Relaxed structures: TiTaV2O6

In TiTaV2O6, one V atom in 8 (site 1 of 2) was replaced by Mo or W. All runs used one cell of 40 atoms, in which the atoms and the lattice relaxed.

TiTaV2O6 (R3), spin-polarized, relaxed in r2SCAN+rVV10:
{"group": "R3", "cell": {"a": 5.107, "c": 14.223}, "sites": [["O", "9b", 0.0269, 0.6846, 0.568], ["O", "9b", 0.0322, 0.3474, 0.0686], ["Ta", "3a", 0, 0, 0.4969], ["Ti", "3a", 0, 0, 0.9969], ["V", "3a", 0, 0, 0.3045], ["V", "3a", 0, 0, 0.8061]]}

Mo substituting for V (site 1 of 2) in TiTaV2O6 (R3), 1 in 8, spin-polarized, relaxed in r2SCAN:
{"group": "R3", "cell": {"a": 10.172, "c": 14.458}, "sites": [["Mo", "3a", 0, 0, 0.3164], ["O", "9b", 0.0001, 0.8375, 0.4114], ["O", "9b", 0.0019, 0.8184, 0.734], ["O", "9b", 0.0058, 0.686, 0.235], ["O", "9b", 0.006, 0.3245, 0.7327], ["O", "9b", 0.007, 0.1615, 0.8976], ["O", "9b", 0.1597, 0.4905, 0.9006], ["O", "9b", 0.1733, 0.1556, 0.0669], ["O", "9b", 0.1749, 0.49, 0.2348], ["Ta", "3a", 0, 0, 0.5031], ["Ta", "9b", 0.0043, 0.5046, 0.4925], ["Ti", "3a", 0, 0, 0.9936], ["Ti", "9b", 0.0217, 0.509, 0.9978], ["V", "3a", 0, 0, 0.803], ["V", "9b", 0.0012, 0.5028, 0.3033], ["V", "9b", 0.0087, 0.5011, 0.8072]]}

Mo substituting for V (site 1 of 2) in TiTaV2O6 (R3), 1 in 8, spin-polarized, relaxed in PBEsol (doubtful):
{"group": "R3", "cell": {"a": 9.864, "c": 14.689}, "sites": [["Mo", "3a", 0, 0, 0.3164], ["O", "9b", 0.0012, 0.8284, 0.7313], ["O", "9b", 0.0049, 0.6597, 0.903], ["O", "9b", 0.0071, 0.3353, 0.7321], ["O", "9b", 0.161, 0.0038, 0.8984], ["O", "9b", 0.1641, 0.4968, 0.8996], ["O", "9b", 0.1649, 0.4886, 0.2357], ["O", "9b", 0.1657, 0.1638, 0.4102], ["O", "9b", 0.1682, 0.6726, 0.7324], ["Ta", "3a", 0, 0, 0.5002], ["Ta", "9b", 0.0055, 0.5045, 0.4897], ["Ti", "3a", 0, 0, 0.9905], ["Ti", "9b", 0.0157, 0.5063, 0.9941], ["V", "3a", 0, 0, 0.8073], ["V", "9b", 0.0078, 0.503, 0.8115], ["V", "9b", 0.165, 0.8299, 0.6429]]}

Mo substituting for V (site 1 of 2) in TiTaV2O6 (R3), 1 in 8, spin-polarized, relaxed in r2SCAN+rVV10:
{"group": "R3", "cell": {"a": 10.135, "c": 14.437}, "sites": [["Mo", "3a", 0, 0, 0.3167], ["O", "9b", 0.0001, 0.8369, 0.4117], ["O", "9b", 0.0014, 0.8187, 0.7336], ["O", "9b", 0.0058, 0.6857, 0.2352], ["O", "9b", 0.006, 0.3252, 0.7326], ["O", "9b", 0.0063, 0.1612, 0.8975], ["O", "9b", 0.1605, 0.4911, 0.9006], ["O", "9b", 0.1728, 0.1559, 0.0667], ["O", "9b", 0.1743, 0.4894, 0.2351], ["Ta", "3a", 0, 0, 0.5032], ["Ta", "9b", 0.0043, 0.5046, 0.4923], ["Ti", "3a", 0, 0, 0.9931], ["Ti", "9b", 0.0218, 0.509, 0.9977], ["V", "3a", 0, 0, 0.8029], ["V", "9b", 0.0011, 0.5028, 0.3033], ["V", "9b", 0.0091, 0.5014, 0.8075]]}

W substituting for V (site 1 of 2) in TiTaV2O6 (R3), 1 in 8, spin-polarized, relaxed in r2SCAN:
{"group": "R3", "cell": {"a": 10.142, "c": 14.535}, "sites": [["O", "9b", 0.0013, 0.8174, 0.7341], ["O", "9b", 0.0058, 0.6865, 0.2353], ["O", "9b", 0.0059, 0.3255, 0.7327], ["O", "9b", 0.0067, 0.1617, 0.8971], ["O", "9b", 0.1616, 0.1586, 0.4116], ["O", "9b", 0.1655, 0.4946, 0.8998], ["O", "9b", 0.173, 0.1559, 0.0665], ["O", "9b", 0.1737, 0.4888, 0.2353], ["Ta", "3a", 0, 0, 0.5058], ["Ta", "9b", 0.005, 0.5054, 0.4915], ["Ti", "3a", 0, 0, 0.9929], ["Ti", "9b", 0.0249, 0.5101, 0.9974], ["V", "3a", 0, 0, 0.8031], ["V", "9b", 0.0006, 0.5026, 0.3037], ["V", "9b", 0.0101, 0.5018, 0.8079], ["W", "3a", 0, 0, 0.3167]]}

W substituting for V (site 1 of 2) in TiTaV2O6 (R3), 1 in 8, spin-polarized, relaxed in PBEsol (doubtful):
{"group": "R3", "cell": {"a": 9.854, "c": 14.726}, "sites": [["O", "9b", 0.0009, 0.8285, 0.7316], ["O", "9b", 0.005, 0.6598, 0.9028], ["O", "9b", 0.0069, 0.3352, 0.7323], ["O", "9b", 0.1611, 0.0039, 0.899], ["O", "9b", 0.1644, 0.4888, 0.236], ["O", "9b", 0.1649, 0.161, 0.4088], ["O", "9b", 0.167, 0.4992, 0.8992], ["O", "9b", 0.168, 0.6724, 0.7328], ["Ta", "3a", 0, 0, 0.5012], ["Ta", "9b", 0.0067, 0.5051, 0.4894], ["Ti", "3a", 0, 0, 0.9909], ["Ti", "9b", 0.014, 0.5055, 0.9937], ["V", "3a", 0, 0, 0.8079], ["V", "9b", 0.0076, 0.5025, 0.8117], ["V", "9b", 0.1649, 0.8295, 0.6433], ["W", "3a", 0, 0, 0.3157]]}

W substituting for V (site 1 of 2) in TiTaV2O6 (R3), 1 in 8, spin-polarized, relaxed in r2SCAN+rVV10:
{"group": "R3", "cell": {"a": 10.106, "c": 14.512}, "sites": [["O", "9b", 0.0009, 0.8178, 0.7338], ["O", "9b", 0.0058, 0.6861, 0.2355], ["O", "9b", 0.0059, 0.1614, 0.897], ["O", "9b", 0.0059, 0.3262, 0.7325], ["O", "9b", 0.1621, 0.1592, 0.4119], ["O", "9b", 0.166, 0.495, 0.8999], ["O", "9b", 0.1726, 0.1562, 0.0664], ["O", "9b", 0.1731, 0.4883, 0.2355], ["Ta", "3a", 0, 0, 0.5058], ["Ta", "9b", 0.0049, 0.5053, 0.4913], ["Ti", "3a", 0, 0, 0.9925], ["Ti", "9b", 0.0244, 0.5099, 0.9973], ["V", "3a", 0, 0, 0.803], ["V", "9b", 0.0005, 0.5027, 0.3037], ["V", "9b", 0.0104, 0.502, 0.8081], ["W", "3a", 0, 0, 0.317]]}
